Relaxed structures: C28H10F8S4

In C28H10F8S4, every S atom was replaced by Se or Te. Each began in the structure of C28H10F8S4, and the atoms and the lattice relaxed within its symmetry.

C28H10F8S4 (P21/c), relaxed in HSE06+D3 (VASP):
{"group": "P2_1/c", "cell": {"a": 6.258, "b": 5.11, "c": 36.935, "beta": 98.02}, "sites": [["C", "4e", 0.0382, 0.0192, 0.2899], ["C", "4e", 0.0481, 0.6655, 0.8184], ["C", "4e", 0.1848, 0.0669, 0.879], ["C", "4e", 0.2186, 0.0166, 0.273], ["C", "4e", 0.2377, 0.6924, 0.3233], ["C", "4e", 0.2485, 0.2477, 0.4054], ["C", "4e", 0.2924, 0.0865, 0.0314], ["C", "4e", 0.3021, 0.23, 0.5597], ["C", "4e", 0.3041, 0.0052, 0.8509], ["C", "4e", 0.4387, 0.1027, 0.4068], ["C", "4e", 0.4419, 0.6644, 0.1213], ["C", "4e", 0.4768, 0.0804, 0.0149], ["C", "4e", 0.4942, 0.1504, 0.8523], ["C", "4e", 0.4949, 0.0938, 0.5655], ["F", "4e", 0.0002, 0.0585, 0.1181], ["F", "4e", 0.1182, 0.2098, 0.4309], ["F", "4e", 0.2569, 0.5388, 0.1241], ["F", "4e", 0.3756, 0.6122, 0.6733], ["H", "4e", 0.0799, 0.1919, 0.6653], ["H", "4e", 0.0961, 0.6505, 0.2175], ["H", "4e", 0.1552, 0.5403, 0.5237], ["H", "4e", 0.1718, 0.1993, 0.5754], ["H", "4e", 0.2529, 0.1364, 0.2505], ["S", "4e", 0.3389, 0.6968, 0.9653], ["S", "4e", 0.3995, 0.7091, 0.7915]]}

C28H10F8S4 (P21/c), relaxed in rVV10 (our DFT code):
{"group": "P2_1/c", "cell": {"a": 6.2, "b": 5.008, "c": 36.716, "beta": 98.81}, "sites": [["C", "4e", 0.0377, 0.0849, 0.2885], ["C", "4e", 0.0462, 0.6071, 0.817], ["C", "4e", 0.1814, 0.0264, 0.8782], ["C", "4e", 0.222, 0.0848, 0.2719], ["C", "4e", 0.2387, 0.7451, 0.3226], ["C", "4e", 0.2446, 0.2196, 0.9048], ["C", "4e", 0.2879, 0.0971, 0.0308], ["C", "4e", 0.2974, 0.2111, 0.559], ["C", "4e", 0.3046, 0.5404, 0.3502], ["C", "4e", 0.4383, 0.6975, 0.1213], ["C", "4e", 0.4387, 0.1309, 0.4067], ["C", "4e", 0.4767, 0.0843, 0.0147], ["C", "4e", 0.4946, 0.0722, 0.5655], ["C", "4e", 0.4983, 0.1096, 0.8521], ["F", "4e", 0.0076, 0.1049, 0.1192], ["F", "4e", 0.1098, 0.2386, 0.4303], ["F", "4e", 0.2493, 0.566, 0.1238], ["F", "4e", 0.3669, 0.5681, 0.6734], ["H", "4e", 0.085, 0.1355, 0.6671], ["H", "4e", 0.0989, 0.7199, 0.2193], ["H", "4e", 0.1472, 0.5317, 0.5227], ["H", "4e", 0.1634, 0.1752, 0.5741], ["H", "4e", 0.2584, 0.2098, 0.2495], ["S", "4e", 0.3316, 0.6844, 0.9649], ["S", "4e", 0.408, 0.651, 0.7908]]}

C28H10F8S4 (P21/c), relaxed in r2SCAN+D3(BJ) (our DFT code):
{"group": "P2_1/c", "cell": {"a": 6.192, "b": 4.967, "c": 37.116, "beta": 99.3}, "sites": [["C", "4e", 0.0384, 0.0712, 0.2893], ["C", "4e", 0.0474, 0.618, 0.8177], ["C", "4e", 0.1819, 0.0353, 0.8783], ["C", "4e", 0.2211, 0.0669, 0.2729], ["C", "4e", 0.2385, 0.7322, 0.3233], ["C", "4e", 0.2443, 0.2284, 0.9046], ["C", "4e", 0.291, 0.0877, 0.0309], ["C", "4e", 0.3013, 0.2241, 0.5591], ["C", "4e", 0.3044, 0.5285, 0.3508], ["C", "4e", 0.4367, 0.12, 0.4068], ["C", "4e", 0.441, 0.6836, 0.1208], ["C", "4e", 0.4775, 0.0815, 0.0149], ["C", "4e", 0.4965, 0.1235, 0.8529], ["C", "4e", 0.4968, 0.0821, 0.5656], ["F", "4e", 0.0037, 0.0968, 0.1194], ["F", "4e", 0.1116, 0.2333, 0.4294], ["F", "4e", 0.2554, 0.5512, 0.123], ["F", "4e", 0.3708, 0.5852, 0.6718], ["H", "4e", 0.0821, 0.1429, 0.6665], ["H", "4e", 0.097, 0.7073, 0.2187], ["H", "4e", 0.1522, 0.5433, 0.5227], ["H", "4e", 0.1695, 0.1929, 0.5743], ["H", "4e", 0.2566, 0.1891, 0.2506], ["S", "4e", 0.3332, 0.6874, 0.9648], ["S", "4e", 0.4047, 0.6691, 0.792]]}

C28H10F8S4 (P21/c), relaxed in r2SCAN+D3(BJ)+SOC (our DFT code):
{"group": "P2_1/c", "cell": {"a": 6.176, "b": 4.983, "c": 37.173, "beta": 99.53}, "sites": [["C", "4e", 0.0391, 0.0636, 0.289], ["C", "4e", 0.0479, 0.6251, 0.8174], ["C", "4e", 0.1825, 0.041, 0.878], ["C", "4e", 0.2221, 0.0586, 0.2727], ["C", "4e", 0.2392, 0.7246, 0.323], ["C", "4e", 0.2447, 0.2337, 0.9042], ["C", "4e", 0.2916, 0.0821, 0.0312], ["C", "4e", 0.3019, 0.232, 0.5596], ["C", "4e", 0.305, 0.5212, 0.3505], ["C", "4e", 0.4368, 0.1134, 0.4064], ["C", "4e", 0.4409, 0.6755, 0.1212], ["C", "4e", 0.4775, 0.0798, 0.015], ["C", "4e", 0.4968, 0.1319, 0.8525], ["C", "4e", 0.4969, 0.088, 0.566], ["F", "4e", 0.0028, 0.0921, 0.1198], ["F", "4e", 0.112, 0.2295, 0.429], ["F", "4e", 0.2557, 0.542, 0.1234], ["F", "4e", 0.3705, 0.5949, 0.6722], ["H", "4e", 0.0818, 0.1493, 0.6669], ["H", "4e", 0.0964, 0.6998, 0.219], ["H", "4e", 0.153, 0.5497, 0.523], ["H", "4e", 0.1706, 0.204, 0.5749], ["H", "4e", 0.2577, 0.1801, 0.2504], ["S", "4e", 0.3334, 0.6888, 0.9646], ["S", "4e", 0.4057, 0.6777, 0.7917]]}

C28H10F8Se4 (P21/c), relaxed in rVV10 (our DFT code):
{"group": "P2_1/c", "cell": {"a": 6.206, "b": 5.081, "c": 37.429, "beta": 98.31}, "sites": [["C", "4e", 0.0269, 0.0956, 0.2912], ["C", "4e", 0.042, 0.5956, 0.8192], ["C", "4e", 0.1631, 0.0212, 0.8778], ["C", "4e", 0.1977, 0.1007, 0.2718], ["C", "4e", 0.2233, 0.2139, 0.9035], ["C", "4e", 0.2273, 0.7489, 0.3237], ["C", "4e", 0.2889, 0.5459, 0.3505], ["C", "4e", 0.3109, 0.1042, 0.0336], ["C", "4e", 0.3285, 0.2077, 0.5616], ["C", "4e", 0.4162, 0.1367, 0.4055], ["C", "4e", 0.4586, 0.7033, 0.1219], ["C", "4e", 0.479, 0.5638, 0.9326], ["C", "4e", 0.4812, 0.1043, 0.8524], ["C", "4e", 0.4871, 0.0837, 0.0149], ["F", "4e", 0.0261, 0.1078, 0.1198], ["F", "4e", 0.0853, 0.2429, 0.4283], ["F", "4e", 0.2698, 0.5732, 0.1243], ["F", "4e", 0.3812, 0.562, 0.6724], ["H", "4e", 0.0851, 0.1163, 0.664], ["H", "4e", 0.1104, 0.7302, 0.2142], ["H", "4e", 0.1664, 0.5191, 0.5273], ["H", "4e", 0.1977, 0.1778, 0.5774], ["H", "4e", 0.2183, 0.2298, 0.2495], ["Se", "4e", 0.2917, 0.6726, 0.9664], ["Se", "4e", 0.409, 0.6527, 0.7883]]}

C28H10F8Se4 (P21/c), relaxed in r2SCAN+D3(BJ) (our DFT code):
{"group": "P2_1/c", "cell": {"a": 6.186, "b": 5.039, "c": 37.859, "beta": 99.02}, "sites": [["C", "4e", 0.028, 0.081, 0.292], ["C", "4e", 0.0441, 0.6063, 0.82], ["C", "4e", 0.165, 0.0304, 0.8781], ["C", "4e", 0.1965, 0.079, 0.2728], ["C", "4e", 0.2244, 0.2231, 0.9035], ["C", "4e", 0.2281, 0.7353, 0.3245], ["C", "4e", 0.29, 0.5332, 0.3513], ["C", "4e", 0.3124, 0.094, 0.0334], ["C", "4e", 0.3301, 0.2214, 0.5613], ["C", "4e", 0.4159, 0.125, 0.4057], ["C", "4e", 0.4595, 0.688, 0.1211], ["C", "4e", 0.4787, 0.5746, 0.9327], ["C", "4e", 0.4808, 0.1196, 0.8533], ["C", "4e", 0.4873, 0.081, 0.0149], ["F", "4e", 0.0208, 0.1002, 0.1198], ["F", "4e", 0.0886, 0.2377, 0.4275], ["F", "4e", 0.2742, 0.5564, 0.1233], ["F", "4e", 0.3839, 0.5815, 0.6707], ["H", "4e", 0.0802, 0.1221, 0.6632], ["H", "4e", 0.1078, 0.7177, 0.2136], ["H", "4e", 0.1696, 0.5319, 0.5268], ["H", "4e", 0.2013, 0.1963, 0.5771], ["H", "4e", 0.2163, 0.2041, 0.2504], ["Se", "4e", 0.2958, 0.6756, 0.966], ["Se", "4e", 0.4037, 0.6748, 0.7895]]}

C28H10F8Se4 (P21/c), relaxed in r2SCAN+D3(BJ)+SOC (our DFT code):
{"group": "P2_1/c", "cell": {"a": 6.174, "b": 5.042, "c": 37.998, "beta": 98.98}, "sites": [["C", "4e", 0.0274, 0.0728, 0.2918], ["C", "4e", 0.0432, 0.6139, 0.8198], ["C", "4e", 0.1638, 0.0365, 0.8778], ["C", "4e", 0.1962, 0.07, 0.2726], ["C", "4e", 0.2232, 0.2284, 0.9033], ["C", "4e", 0.2272, 0.7272, 0.3243], ["C", "4e", 0.289, 0.5258, 0.351], ["C", "4e", 0.3128, 0.0908, 0.0335], ["C", "4e", 0.3309, 0.2265, 0.5616], ["C", "4e", 0.4148, 0.1193, 0.4055], ["C", "4e", 0.4605, 0.681, 0.1214], ["C", "4e", 0.4778, 0.5792, 0.9325], ["C", "4e", 0.4799, 0.1275, 0.8531], ["C", "4e", 0.4875, 0.0799, 0.015], ["F", "4e", 0.0222, 0.0945, 0.1201], ["F", "4e", 0.0871, 0.2337, 0.4271], ["F", "4e", 0.2749, 0.549, 0.1235], ["F", "4e", 0.3846, 0.5905, 0.6709], ["H", "4e", 0.0814, 0.129, 0.6634], ["H", "4e", 0.1085, 0.7097, 0.2138], ["H", "4e", 0.1699, 0.5351, 0.527], ["H", "4e", 0.2023, 0.2031, 0.5775], ["H", "4e", 0.2161, 0.1944, 0.2503], ["Se", "4e", 0.2951, 0.6773, 0.9659], ["Se", "4e", 0.4033, 0.684, 0.7894]]}

C28H10F8Te4 (P21/c), relaxed in rVV10 (our DFT code):
{"group": "P2_1/c", "cell": {"a": 6.313, "b": 5.116, "c": 38.504, "beta": 96.03}, "sites": [["C", "4e", 0.0132, 0.0984, 0.2948], ["C", "4e", 0.0359, 0.5921, 0.8219], ["C", "4e", 0.1379, 0.023, 0.8775], ["C", "4e", 0.1683, 0.1166, 0.2726], ["C", "4e", 0.1917, 0.2168, 0.902], ["C", "4e", 0.2149, 0.7498, 0.3253], ["C", "4e", 0.2683, 0.5485, 0.3513], ["C", "4e", 0.352, 0.1015, 0.0385], ["C", "4e", 0.3804, 0.2164, 0.5661], ["C", "4e", 0.382, 0.1362, 0.4039], ["C", "4e", 0.4368, 0.5626, 0.9301], ["C", "4e", 0.4583, 0.0986, 0.8532], ["C", "4e", 0.4877, 0.7078, 0.1223], ["C", "4e", 0.4963, 0.5808, 0.4849], ["F", "4e", 0.0484, 0.2348, 0.4256], ["F", "4e", 0.0505, 0.1013, 0.1201], ["F", "4e", 0.2992, 0.5837, 0.1246], ["F", "4e", 0.3983, 0.5504, 0.6703], ["H", "4e", 0.0866, 0.1092, 0.6604], ["H", "4e", 0.1252, 0.7273, 0.208], ["H", "4e", 0.1678, 0.2471, 0.7509], ["H", "4e", 0.2085, 0.5198, 0.5355], ["H", "4e", 0.2586, 0.1981, 0.5838], ["Te", "4e", 0.2425, 0.6603, 0.9699], ["Te", "4e", 0.4122, 0.6487, 0.7858]]}

C28H10F8Te4 (P21/c), relaxed in r2SCAN+D3(BJ) (our DFT code):
{"group": "P2_1/c", "cell": {"a": 6.305, "b": 5.096, "c": 38.717, "beta": 96.73}, "sites": [["C", "4e", 0.0163, 0.0855, 0.2952], ["C", "4e", 0.0394, 0.602, 0.8224], ["C", "4e", 0.1403, 0.0312, 0.8776], ["C", "4e", 0.1694, 0.0977, 0.2732], ["C", "4e", 0.1938, 0.2244, 0.902], ["C", "4e", 0.2166, 0.7376, 0.3258], ["C", "4e", 0.2698, 0.5375, 0.3518], ["C", "4e", 0.3525, 0.0963, 0.038], ["C", "4e", 0.3809, 0.2241, 0.5656], ["C", "4e", 0.3826, 0.1275, 0.4041], ["C", "4e", 0.4372, 0.5697, 0.9304], ["C", "4e", 0.4581, 0.1112, 0.8539], ["C", "4e", 0.4882, 0.6959, 0.1217], ["C", "4e", 0.4962, 0.5796, 0.4849], ["F", "4e", 0.0448, 0.0931, 0.1203], ["F", "4e", 0.053, 0.2303, 0.4249], ["F", "4e", 0.3032, 0.5714, 0.1239], ["F", "4e", 0.4014, 0.5665, 0.669], ["H", "4e", 0.0804, 0.1151, 0.66], ["H", "4e", 0.12, 0.7165, 0.2077], ["H", "4e", 0.1684, 0.2313, 0.2515], ["H", "4e", 0.2104, 0.5261, 0.5346], ["H", "4e", 0.2606, 0.2084, 0.5831], ["Te", "4e", 0.2474, 0.6626, 0.9694], ["Te", "4e", 0.4074, 0.6689, 0.7867]]}

C28H10F8Te4 (P21/c), relaxed in r2SCAN+D3(BJ)+SOC (our DFT code):
{"group": "P2_1/c", "cell": {"a": 6.299, "b": 5.113, "c": 38.686, "beta": 96.76}, "sites": [["C", "4e", 0.0159, 0.0819, 0.2952], ["C", "4e", 0.0387, 0.6058, 0.8223], ["C", "4e", 0.1396, 0.0341, 0.8775], ["C", "4e", 0.1689, 0.0946, 0.2732], ["C", "4e", 0.1931, 0.2267, 0.9019], ["C", "4e", 0.2159, 0.734, 0.3257], ["C", "4e", 0.269, 0.5342, 0.3517], ["C", "4e", 0.3531, 0.0951, 0.0381], ["C", "4e", 0.3818, 0.226, 0.5658], ["C", "4e", 0.3819, 0.1252, 0.404], ["C", "4e", 0.4366, 0.5715, 0.9302], ["C", "4e", 0.4573, 0.1144, 0.8537], ["C", "4e", 0.489, 0.6932, 0.1219], ["C", "4e", 0.496, 0.5791, 0.4849], ["F", "4e", 0.0457, 0.0899, 0.1204], ["F", "4e", 0.0525, 0.2286, 0.4248], ["F", "4e", 0.3038, 0.569, 0.1241], ["F", "4e", 0.4023, 0.5701, 0.6693], ["H", "4e", 0.0813, 0.1191, 0.6601], ["H", "4e", 0.1206, 0.7127, 0.2077], ["H", "4e", 0.1681, 0.2282, 0.2515], ["H", "4e", 0.2111, 0.5271, 0.5348], ["H", "4e", 0.2617, 0.211, 0.5833], ["Te", "4e", 0.2469, 0.6633, 0.9694], ["Te", "4e", 0.4071, 0.672, 0.7866]]}

C28H10F8Se4 (P21/c), held on the lattice of C28H10F8S4, relaxed in HSE06+D3 (VASP):
{"group": "P2_1/c", "cell": {"a": 6.264, "b": 5.105, "c": 36.802, "beta": 97.8}, "sites": [["C", "4e", 0.0289, 0.0876, 0.2928], ["C", "4e", 0.0458, 0.6005, 0.8212], ["C", "4e", 0.1658, 0.0256, 0.8792], ["C", "4e", 0.1942, 0.0882, 0.2725], ["C", "4e", 0.2264, 0.2163, 0.905], ["C", "4e", 0.2271, 0.7453, 0.3246], ["C", "4e", 0.289, 0.5434, 0.3517], ["C", "4e", 0.3122, 0.1098, 0.0335], ["C", "4e", 0.3299, 0.1998, 0.5612], ["C", "4e", 0.4169, 0.1395, 0.4065], ["C", "4e", 0.4604, 0.7081, 0.1211], ["C", "4e", 0.4789, 0.1015, 0.8531], ["C", "4e", 0.4798, 0.5613, 0.9336], ["C", "4e", 0.4866, 0.0862, 0.0148], ["F", "4e", 0.0201, 0.0975, 0.118], ["F", "4e", 0.0923, 0.2382, 0.4299], ["F", "4e", 0.275, 0.5842, 0.1239], ["F", "4e", 0.3873, 0.5572, 0.6718], ["H", "4e", 0.0763, 0.1188, 0.6611], ["H", "4e", 0.105, 0.7223, 0.2121], ["H", "4e", 0.1696, 0.5111, 0.5275], ["H", "4e", 0.2012, 0.1655, 0.5772], ["H", "4e", 0.2128, 0.2138, 0.2495], ["Se", "4e", 0.2994, 0.6753, 0.9672], ["Se", "4e", 0.3982, 0.6608, 0.7885]]}

C28H10F8Se4 (P21/c), held on the lattice of C28H10F8S4, relaxed in rVV10 (our DFT code):
{"group": "P2_1/c", "cell": {"a": 6.203, "b": 5.008, "c": 36.698, "beta": 98.81}, "sites": [["C", "4e", 0.0291, 0.1405, 0.2905], ["C", "4e", 0.0436, 0.5573, 0.8185], ["C", "4e", 0.1636, 0.5037, 0.3772], ["C", "4e", 0.1996, 0.1475, 0.2709], ["C", "4e", 0.2238, 0.1942, 0.9031], ["C", "4e", 0.2288, 0.7157, 0.8228], ["C", "4e", 0.2902, 0.576, 0.3499], ["C", "4e", 0.3084, 0.112, 0.0333], ["C", "4e", 0.3252, 0.1932, 0.5612], ["C", "4e", 0.4179, 0.1564, 0.4053], ["C", "4e", 0.4561, 0.728, 0.1222], ["C", "4e", 0.481, 0.549, 0.9326], ["C", "4e", 0.4836, 0.0746, 0.8518], ["C", "4e", 0.4865, 0.0869, 0.0149], ["F", "4e", 0.0261, 0.1335, 0.1204], ["F", "4e", 0.0853, 0.2421, 0.928], ["F", "4e", 0.267, 0.5969, 0.1246], ["F", "4e", 0.3785, 0.528, 0.6731], ["H", "4e", 0.0834, 0.0805, 0.6646], ["H", "4e", 0.1074, 0.7212, 0.7147], ["H", "4e", 0.1632, 0.5124, 0.5267], ["H", "4e", 0.1935, 0.1586, 0.5769], ["H", "4e", 0.2202, 0.2184, 0.7485], ["Se", "4e", 0.2917, 0.666, 0.9661], ["Se", "4e", 0.4103, 0.6123, 0.7872]]}

C28H10F8Se4 (P21/c), held on the lattice of C28H10F8S4, relaxed in r2SCAN+D3(BJ) (our DFT code):
{"group": "P2_1/c", "cell": {"a": 6.21, "b": 4.966, "c": 36.945, "beta": 99.27}, "sites": [["C", "4e", 0.0308, 0.1318, 0.2911], ["C", "4e", 0.0461, 0.5627, 0.8193], ["C", "4e", 0.1656, 0.0008, 0.8776], ["C", "4e", 0.1992, 0.1335, 0.2717], ["C", "4e", 0.2251, 0.1989, 0.9034], ["C", "4e", 0.2296, 0.7229, 0.8236], ["C", "4e", 0.2913, 0.5694, 0.3507], ["C", "4e", 0.3097, 0.1073, 0.0329], ["C", "4e", 0.3268, 0.1996, 0.5608], ["C", "4e", 0.4175, 0.1504, 0.4057], ["C", "4e", 0.4574, 0.7199, 0.1214], ["C", "4e", 0.4806, 0.5547, 0.9329], ["C", "4e", 0.4828, 0.0826, 0.8528], ["C", "4e", 0.4866, 0.0857, 0.0149], ["F", "4e", 0.0205, 0.1292, 0.1202], ["F", "4e", 0.0889, 0.2445, 0.9275], ["F", "4e", 0.2719, 0.5887, 0.1236], ["F", "4e", 0.3817, 0.5388, 0.6715], ["H", "4e", 0.0782, 0.0821, 0.6637], ["H", "4e", 0.104, 0.7286, 0.7143], ["H", "4e", 0.1662, 0.5183, 0.5261], ["H", "4e", 0.1967, 0.1668, 0.5764], ["H", "4e", 0.2192, 0.2359, 0.7492], ["Se", "4e", 0.2959, 0.6684, 0.9659], ["Se", "4e", 0.4054, 0.6257, 0.7883]]}

C28H10F8Se4 (P21/c), held on the lattice of C28H10F8S4, relaxed in r2SCAN+D3(BJ)+SOC (our DFT code):
{"group": "P2_1/c", "cell": {"a": 6.174, "b": 4.988, "c": 37.235, "beta": 99.48}, "sites": [["C", "4e", 0.2045, 0.2078, 0.4392], ["C", "4e", 0.2146, 0.7084, 0.8787], ["C", "4e", 0.223, 0.5954, 0.3529], ["C", "4e", 0.2435, 0.1019, 0.9671], ["C", "4e", 0.3456, 0.6173, 0.772], ["C", "4e", 0.3847, 0.0613, 0.4329], ["C", "4e", 0.3935, 0.6421, 0.9057], ["C", "4e", 0.4065, 0.5747, 0.1806], ["C", "4e", 0.4102, 0.0584, 0.8508], ["C", "4e", 0.4106, 0.0086, 0.1223], ["C", "4e", 0.4183, 0.2354, 0.3238], ["C", "4e", 0.4188, 0.2054, 0.0967], ["C", "4e", 0.4471, 0.1177, 0.7087], ["C", "4e", 0.4568, 0.084, 0.9851], ["F", "4e", 0.0247, 0.5755, 0.8766], ["F", "4e", 0.0391, 0.5544, 0.3288], ["F", "4e", 0.22, 0.623, 0.6202], ["F", "4e", 0.2344, 0.2478, 0.0726], ["H", "4e", 0.0432, 0.1785, 0.4237], ["H", "4e", 0.1137, 0.5249, 0.474], ["H", "4e", 0.2482, 0.5921, 0.1637], ["H", "4e", 0.2809, 0.746, 0.7495], ["H", "4e", 0.3227, 0.2428, 0.2142], ["Se", "4e", 0.1721, 0.1414, 0.2887], ["Se", "4e", 0.3642, 0.6698, 0.0342]]}
